Relaxed structures: Ti2Si3C5

A uniaxial stress strained Ti2Si3C5 along [1-100]. Positive strain is tensile. Indices refer to the conventional cell of the ordered crystal (P3m1). The atoms and the rest of the lattice relaxed, so that the only stress is the imposed one.

Ti2Si3C5 (P3m1), +0.8% uniaxial strain along [1-100], relaxed in PBE (ABINIT):
{"group": "Cm", "cell": {"a": 5.553, "b": 3.175, "c": 13.164, "beta": 90.15}, "sites": [["C", "2a", 0.0021, 0, 0.934], ["C", "2a", 0.1665, 0.5, 0.3655], ["C", "2a", 0.3329, 0, 0.7463], ["C", "2a", 0.3334, 0, 0.1495], ["C", "2a", 0.4994, 0.5, 0.5549], ["Si", "2a", 0.0005, 0, 0.792], ["Si", "2a", 0.3324, 0, 0.6003], ["Si", "2a", 0.4994, 0.5, 0.4085], ["Ti", "2a", 0.1658, 0.5, 0.206], ["Ti", "2a", 0.3344, 0, 0.993]]}

Ti2Si3C5 (P3m1), +1.6% uniaxial strain along [1-100], relaxed in PBE (ABINIT):
{"group": "Cm", "cell": {"a": 5.597, "b": 3.169, "c": 13.143, "beta": 90.25}, "sites": [["C", "2a", 0.0038, 0, 0.9343], ["C", "2a", 0.1667, 0.5, 0.3654], ["C", "2a", 0.332, 0, 0.7465], ["C", "2a", 0.3341, 0, 0.1495], ["C", "2a", 0.4986, 0.5, 0.5549], ["Si", "2a", 0.0003, 0, 0.7922], ["Si", "2a", 0.3313, 0, 0.6003], ["Si", "2a", 0.4992, 0.5, 0.4083], ["Ti", "2a", 0.1656, 0.5, 0.2056], ["Ti", "2a", 0.3351, 0, 0.9928]]}

Ti2Si3C5 (P3m1), +2.4% uniaxial strain along [1-100], relaxed in PBE (ABINIT):
{"group": "Cm", "cell": {"a": 5.641, "b": 3.164, "c": 13.12, "beta": 90.31}, "sites": [["C", "2a", 0.0046, 0, 0.9347], ["C", "2a", 0.1673, 0.5, 0.3653], ["C", "2a", 0.3311, 0, 0.7467], ["C", "2a", 0.3349, 0, 0.1496], ["C", "2a", 0.4982, 0.5, 0.555], ["Si", "2a", 0.0001, 0, 0.7924], ["Si", "2a", 0.3306, 0, 0.6003], ["Si", "2a", 0.4994, 0.5, 0.4081], ["Ti", "2a", 0.1654, 0.5, 0.2053], ["Ti", "2a", 0.3351, 0, 0.9927]]}

Ti2Si3C5 (P3m1), +2.4% uniaxial strain along [1-100], other dimensions held, relaxed in PBE (ABINIT):
{"group": "Cm", "cell": {"a": 5.641, "b": 3.181, "c": 13.185, "beta": 90.0}, "sites": [["C", "2a", 0.0021, 0, 0.0654], ["C", "2a", 0.1686, 0.5, 0.6348], ["C", "2a", 0.3311, 0, 0.2534], ["C", "2a", 0.3353, 0, 0.8504], ["C", "2a", 0.4992, 0.5, 0.445], ["Si", "2a", 0.0007, 0, 0.5917], ["Si", "2a", 0.3316, 0, 0.3996], ["Si", "2a", 0.4992, 0.5, 0.2076], ["Ti", "2a", 0.166, 0.5, 0.7947], ["Ti", "2a", 0.3329, 0, 0.0073]]}
